Relaxed structures: Rh7Pt

In Rh7Pt, every Rh atom was replaced by Ag or Au. Each began in the structure of Rh7Pt, and the atoms and the lattice relaxed within its symmetry.

Rh7Pt (Fm-3m), relaxed in BEEF-vdW (VASP):
{"group": "Fm-3m", "cell": {"a": 7.737}, "sites": [["Pt", "4b", 0, 0, 0.5], ["Rh", "4a", 0, 0, 0], ["Rh", "24d", 0, 0.25, 0.25]]}

Rh7Pt (Fm-3m), relaxed in MS2 (VASP):
{"group": "Fm-3m", "cell": {"a": 7.584}, "sites": [["Pt", "4b", 0, 0, 0.5], ["Rh", "4a", 0, 0, 0], ["Rh", "24d", 0, 0.25, 0.25]]}

Ag7Pt (Fm-3m), relaxed in BEEF-vdW (VASP):
{"group": "Fm-3m", "cell": {"a": 8.33}, "sites": [["Ag", "4a", 0, 0, 0], ["Ag", "24d", 0, 0.25, 0.25], ["Pt", "4b", 0, 0, 0.5]]}

Ag7Pt (Fm-3m), relaxed in MS2 (VASP):
{"group": "Fm-3m", "cell": {"a": 8.071}, "sites": [["Ag", "4a", 0, 0, 0], ["Ag", "24d", 0, 0.25, 0.25], ["Pt", "4b", 0, 0, 0.5]]}

Au7Pt (Fm-3m), relaxed in BEEF-vdW (VASP):
{"group": "Fm-3m", "cell": {"a": 8.355}, "sites": [["Au", "4a", 0, 0, 0], ["Au", "24d", 0, 0.25, 0.25], ["Pt", "4b", 0, 0, 0.5]]}

Au7Pt (Fm-3m), relaxed in MS2 (VASP):
{"group": "Fm-3m", "cell": {"a": 8.097}, "sites": [["Au", "4a", 0, 0, 0], ["Au", "24d", 0, 0.25, 0.25], ["Pt", "4b", 0, 0, 0.5]]}

Ag7Pt (Fm-3m), held on the lattice of Rh7Pt, relaxed in r2SCAN (our DFT code):
{"group": "Fm-3m", "cell": {"a": 7.636}, "sites": [["Ag", "4a", 0, 0, 0], ["Ag", "24d", 0, 0.25, 0.25], ["Pt", "4b", 0, 0, 0.5]]}

Ag7Pt (Fm-3m), held on the lattice of Rh7Pt, relaxed in PBEsol (our DFT code):
{"group": "Fm-3m", "cell": {"a": 7.595}, "sites": [["Ag", "4a", 0, 0, 0], ["Ag", "24d", 0, 0.25, 0.25], ["Pt", "4b", 0, 0, 0.5]]}

Ag7Pt (Fm-3m), held on the lattice of Rh7Pt, relaxed in BEEF-vdW (VASP):
{"group": "Fm-3m", "cell": {"a": 7.737}, "sites": [["Ag", "4a", 0, 0, 0], ["Ag", "24d", 0, 0.25, 0.25], ["Pt", "4b", 0, 0, 0.5]]}

Ag7Pt (Fm-3m), held on the lattice of Rh7Pt, relaxed in MS2 (VASP):
{"group": "Fm-3m", "cell": {"a": 7.584}, "sites": [["Ag", "4a", 0, 0, 0], ["Ag", "24d", 0, 0.25, 0.25], ["Pt", "4b", 0, 0, 0.5]]}
